Relaxed structures: YCu3Se3

In YCu3Se3, one Cu atom in 12 was replaced by Mg, Ni or Zn. All runs used one cell of 28 atoms, in which the atoms and the lattice relaxed.

YCu3Se3 (R-3), relaxed in r2SCAN:
{"group": "R-3", "cell": {"a": 6.949, "c": 19.824}, "sites": [["Cu", "18f", 0.0039, 0.6502, 0.6258], ["Se", "18f", 0.0018, 0.6774, 0.4175], ["Y", "6c", 0, 0, 0.1662]]}

Mg substituting for Cu in YCu3Se3 (R-3), 1 in 12, spin-polarized, relaxed in r2SCAN:
28
Lattice="-6.9469 -0.0048 -0.0084 3.4776 6.0705 -0.0095 -0.0188 -4.0157 -13.3656" pbc="T T T"
Cu -1.191 -2.122 -12.54
Cu -4.495 0.051 -12.504
Cu -1.238 2.144 -12.534
Se -5.804 -1.938 -11.703
Se -2.223 0.019 -11.696
Se 1.123 2.007 -11.706
Y -3.451 -1.978 -10.076
Y -3.471 2.058 -10.102
Se -1.112 -1.958 -8.388
Se -4.691 0.049 -8.443
Se -1.126 2.008 -8.39
Cu -5.716 -2.018 -7.62
Cu -2.481 -0.129 -7.532
Cu 1.325 2.133 -7.506
Cu -4.702 -0.047 -5.974
Mg -1.216 2.028 -5.874
Cu 2.212 4.081 -5.91
Se -2.376 -0.03 -5
Se 1.175 2.015 -4.983
Se -2.365 4.11 -5.033
Y -0.028 -0.032 -3.221
Y 0.02 4.078 -3.238
Se -1.245 2.043 -1.667
Se -4.598 0.063 -1.649
Se 2.337 3.976 -1.615
Cu -2.234 -0.083 -0.822
Cu 1.01 1.993 -0.82
Cu -2.269 4.179 -0.822

Mg substituting for Cu in YCu3Se3 (R-3), 1 in 12, spin-polarized, relaxed in PBEsol:
28
Lattice="-6.8697 -0.0048 0.0001 3.439 5.9988 -0.0102 -0.0024 -3.9756 -13.1443" pbc="T T T"
Cu -1.186 -2.118 -12.312
Cu -4.411 0.052 -12.293
Cu -1.234 2.144 -12.312
Se -5.751 -1.879 -11.49
Se -2.155 0.021 -11.487
Se 1.099 1.945 -11.501
Y -3.399 -1.957 -9.906
Y -3.428 2.035 -9.922
Se -4.665 0.039 -8.311
Se -1.075 1.935 -8.276
Se -1.076 -1.907 -8.247
Cu -5.621 -2.042 -7.496
Cu -2.452 -0.079 -7.422
Cu 1.314 2.121 -7.39
Cu -4.656 -0.082 -5.865
Mg -1.133 1.994 -5.763
Cu 2.158 4.066 -5.797
Se -2.378 -0.009 -4.887
Se 1.254 1.985 -4.874
Se -2.361 4.032 -4.939
Y -0.015 -0.026 -3.169
Y 0.004 4.008 -3.181
Se -4.52 0.093 -1.624
Se -1.274 2.008 -1.637
Se 2.337 3.884 -1.613
Cu -2.187 -0.122 -0.817
Cu 0.976 1.966 -0.816
Cu -2.228 4.148 -0.814

Ni substituting for Cu in YCu3Se3 (R-3), 1 in 12, spin-polarized, relaxed in r2SCAN:
28
Lattice="-6.954 -0.0164 -0.0158 3.491 6.0004 -0.0148 -0.0392 -3.9451 -13.2016" pbc="T T T"
Cu -1.233 -2.081 -12.402
Cu -4.532 0.056 -12.426
Cu -1.263 2.14 -12.423
Se -5.857 -1.891 -11.553
Se -2.281 0.034 -11.554
Se 1.089 1.995 -11.554
Y -3.523 -1.947 -9.907
Y -3.507 2.049 -9.938
Se -1.168 -1.872 -8.275
Se -4.738 0.076 -8.274
Se -1.184 2.017 -8.276
Cu -5.782 -2.009 -7.435
Cu -2.485 0.077 -7.41
Cu 1.129 2.223 -7.421
Cu -4.674 -0.171 -5.786
Ni -1.011 1.935 -5.784
Cu 2.281 4.094 -5.8
Se 1.247 1.978 -4.956
Se -2.321 3.862 -4.98
Se -2.344 0.053 -4.937
Y 0.002 -0.004 -3.322
Y 0.028 3.98 -3.321
Se -4.592 0.037 -1.687
Se -1.212 1.996 -1.679
Se 2.364 3.929 -1.687
Cu -2.241 -0.108 -0.819
Cu 1.041 1.986 -0.815
Cu -2.262 4.113 -0.833

Ni substituting for Cu in YCu3Se3 (R-3), 1 in 12, spin-polarized, relaxed in PBEsol (doubtful):
28
Lattice="-6.8637 0.0016 -0.0009 3.4304 5.9134 -0.0076 -0.0007 -3.9253 -12.9824" pbc="T T T"
Cu -1.193 -2.103 -12.175
Cu -4.418 0.036 -12.193
Cu -1.227 2.104 -12.194
Se -5.759 -1.859 -11.339
Se -2.182 0.004 -11.34
Se 1.085 1.891 -11.336
Y -3.437 -1.962 -9.723
Y -3.423 1.991 -9.738
Se -1.082 -1.848 -8.132
Se -4.684 0.037 -8.123
Se -1.111 1.903 -8.107
Cu -5.626 -2.06 -7.297
Cu -2.44 0.022 -7.295
Cu 1.164 2.161 -7.325
Cu 2.201 4.066 -5.658
Cu -4.626 -0.153 -5.64
Ni -1.002 1.983 -5.626
Se -2.326 0.136 -4.861
Se 1.224 1.956 -4.893
Se -2.345 3.803 -4.871
Y -0.002 0.003 -3.281
Y -0.005 3.929 -3.295
Se -4.514 0.084 -1.663
Se 2.332 3.846 -1.669
Se -1.242 1.977 -1.647
Cu -2.204 -0.124 -0.81
Cu 1.001 1.95 -0.82
Cu -2.237 4.082 -0.822

Zn substituting for Cu in YCu3Se3 (R-3), 1 in 12, relaxed in r2SCAN:
28
Lattice="-6.9456 -0.0132 0.0128 3.4843 6.0502 0.0288 0.016 -4.1042 -13.3402" pbc="T T T"
Cu -1.175 -2.181 -12.505
Cu -4.463 -0.022 -12.455
Cu -1.202 2.06 -12.441
Se -5.782 -2.007 -11.653
Se -2.199 -0.067 -11.63
Se 1.159 1.92 -11.641
Y -3.432 -2.079 -10.021
Y -3.429 1.954 -10.012
Se -1.07 -2.035 -8.366
Se -4.663 -0.064 -8.371
Se -1.085 1.886 -8.293
Cu -5.68 -2.143 -7.538
Cu -2.43 -0.193 -7.52
Cu 1.36 2.038 -7.493
Cu -4.685 -0.104 -5.888
Zn -1.157 2.028 -5.814
Cu 2.218 4.073 -5.847
Se -2.35 0.008 -5.001
Se 1.159 1.996 -4.98
Se -2.359 4.017 -4.967
Y -0.002 -0.034 -3.225
Y -0.005 4.047 -3.217
Se -1.242 2.011 -1.658
Se -4.591 0.039 -1.628
Se 2.346 3.939 -1.62
Cu -2.226 -0.121 -0.818
Cu 1.012 1.959 -0.806
Cu -2.261 4.134 -0.772

Zn substituting for Cu in YCu3Se3 (R-3), 1 in 12, relaxed in PBEsol:
28
Lattice="-6.8746 -0.0187 0.0114 3.4537 5.985 0.0481 0.0103 -4.1006 -13.1042" pbc="T T T"
Cu -1.187 -2.191 -12.276
Cu -4.384 -0.039 -12.209
Cu -1.205 2.037 -12.191
Se -5.748 -1.975 -11.439
Se -2.137 -0.085 -11.391
Se 1.128 1.847 -11.413
Y -3.4 -2.088 -9.841
Y -3.403 1.914 -9.812
Se -1.055 -2.008 -8.218
Se -4.67 -0.095 -8.239
Se -1.058 1.799 -8.141
Cu -5.613 -2.184 -7.412
Cu -2.448 -0.199 -7.396
Cu 1.326 2.014 -7.344
Cu -4.647 -0.149 -5.777
Zn -1.06 1.99 -5.668
Cu 2.185 4.045 -5.703
Se -2.35 0.02 -4.9
Se -2.352 3.925 -4.861
Se 1.248 1.955 -4.848
Y -0.001 -0.056 -3.176
Y -0.005 3.979 -3.151
Se -4.529 0.043 -1.607
Se -1.276 1.962 -1.643
Se 2.342 3.838 -1.582
Cu -2.196 -0.166 -0.826
Cu 0.965 1.911 -0.806
Cu -2.22 4.077 -0.752
